Relaxed structures: Sr2TiTaO6

One point defect at a time was put into Sr2TiTaO6: O vacancy; Sr vacancy; N interstitial. The perfect cell has 30 atoms. Its lattice was held, and the atoms relaxed.

Sr2TiTaO6 (Fm-3m), relaxed in r2SCAN:
{"group": "Fm-3m", "cell": {"a": 7.949}, "sites": [["O", "24e", 0, 0, 0.2496], ["Sr", "8c", 0.25, 0.25, 0.25], ["Ta", "4b", 0, 0, 0.5], ["Ti", "4a", 0, 0, 0]]}

A neutral O vacancy in Sr2TiTaO6 (Fm-3m), 30-atom cell, relaxed in r2SCAN:
{"group": "Fmm2", "cell": {"a": 7.949, "b": 23.848, "c": 7.949}, "sites": [["O", "4a", 0, 0, 0.4169], ["O", "8c", 0, 0.0825, 0.674], ["O", "8c", 0, 0.0827, 0.1589], ["O", "8c", 0, 0.1654, 0.4164], ["O", "8c", 0, 0.1677, 0.9172], ["O", "8c", 0, 0.2499, 0.1667], ["O", "8d", 0.2499, 0, 0.6668], ["O", "16e", 0.2496, 0.1665, 0.1667], ["Sr", "8b", 0.25, 0.25, 0.4168], ["Sr", "16e", 0.2485, 0.084, 0.4169], ["Ta", "4a", 0, 0, 0.1648], ["Ta", "8c", 0, 0.1667, 0.6675], ["Ti", "4a", 0, 0, 0.668], ["Ti", "8c", 0, 0.1669, 0.166]]}

A neutral O vacancy in Sr2TiTaO6 (Fm-3m), 30-atom cell, relaxed in PBEsol:
{"group": "Fmm2", "cell": {"a": 7.917, "b": 23.751, "c": 7.917}, "sites": [["O", "4a", 0, 0, 0.4175], ["O", "8c", 0, 0.0823, 0.6746], ["O", "8c", 0, 0.0829, 0.1583], ["O", "8c", 0, 0.1653, 0.4156], ["O", "8c", 0, 0.1678, 0.9177], ["O", "8c", 0, 0.2497, 0.1666], ["O", "8d", 0.2493, 0, 0.6673], ["O", "16e", 0.249, 0.1664, 0.1666], ["Sr", "8b", 0.25, 0.25, 0.4167], ["Sr", "16e", 0.249, 0.0841, 0.4169], ["Ta", "4a", 0, 0, 0.1652], ["Ta", "8c", 0, 0.1667, 0.6673], ["Ti", "4a", 0, 0, 0.6676], ["Ti", "8c", 0, 0.1669, 0.1659]]}

A neutral Sr vacancy in Sr2TiTaO6 (Fm-3m), 30-atom cell, relaxed in r2SCAN:
{"group": "I-4m2", "cell": {"a": 5.621, "c": 23.848}, "sites": [["O", "4e", 0, 0, 0.083], ["O", "4e", 0, 0, 0.2496], ["O", "4e", 0, 0, 0.4175], ["O", "8g", 0.2495, 0.2495, 0.5], ["O", "16j", 0.2436, 0.2555, 0.8363], ["Sr", "2d", 0, 0.5, 0.75], ["Sr", "4f", 0, 0.5, 0.0881], ["Sr", "4f", 0, 0.5, 0.585], ["Ta", "2a", 0, 0, 0], ["Ta", "4e", 0, 0, 0.3307], ["Ti", "2b", 0, 0, 0.5], ["Ti", "4e", 0, 0, 0.1687]]}

A neutral Sr vacancy in Sr2TiTaO6 (Fm-3m), 30-atom cell, relaxed in PBEsol:
{"group": "I-4m2", "cell": {"a": 5.598, "c": 23.751}, "sites": [["O", "4f", 0, 0.5, 0.1676], ["O", "4f", 0, 0.5, 0.5006], ["O", "4f", 0, 0.5, 0.6668], ["O", "8h", 0.249, 0.251, 0.25], ["O", "16j", 0.2432, 0.245, 0.5865], ["Sr", "2b", 0, 0, 0.5], ["Sr", "4e", 0, 0, 0.1618], ["Sr", "4e", 0, 0, 0.3352], ["Ta", "2d", 0, 0.5, 0.75], ["Ta", "4f", 0, 0.5, 0.0809], ["Ti", "2c", 0, 0.5, 0.25], ["Ti", "4f", 0, 0.5, 0.5814]]}

A neutral N interstitial in Sr2TiTaO6 (Fm-3m), 30-atom cell, relaxed in r2SCAN:
{"group": "Immm", "cell": {"a": 5.621, "b": 5.621, "c": 23.848}, "sites": [["N", "2a", 0, 0, 0], ["O", "4j", 0, 0.5, 0.0842], ["O", "4j", 0, 0.5, 0.2496], ["O", "4j", 0, 0.5, 0.4157], ["O", "8n", 0.2179, 0.2198, 0.5], ["O", "16o", 0.2498, 0.2489, 0.3312], ["Sr", "4i", 0, 0, 0.097], ["Sr", "4i", 0, 0, 0.2522], ["Sr", "4i", 0, 0, 0.4195], ["Ta", "2d", 0, 0.5, 0], ["Ta", "4j", 0, 0.5, 0.3326], ["Ti", "2b", 0, 0.5, 0.5], ["Ti", "4j", 0, 0.5, 0.1673]]}

A neutral N interstitial in Sr2TiTaO6 (Fm-3m), 30-atom cell, relaxed in PBEsol:
{"group": "Immm", "cell": {"a": 5.598, "b": 5.598, "c": 23.751}, "sites": [["N", "2a", 0, 0, 0], ["O", "4j", 0, 0.5, 0.0843], ["O", "4j", 0, 0.5, 0.2494], ["O", "4j", 0, 0.5, 0.416], ["O", "8n", 0.2179, 0.2207, 0.5], ["O", "16o", 0.2497, 0.2518, 0.1687], ["Sr", "4i", 0, 0, 0.0974], ["Sr", "4i", 0, 0, 0.2523], ["Sr", "4i", 0, 0, 0.4194], ["Ta", "2d", 0, 0.5, 0], ["Ta", "4j", 0, 0.5, 0.3326], ["Ti", "2b", 0, 0.5, 0.5], ["Ti", "4j", 0, 0.5, 0.1673]]}
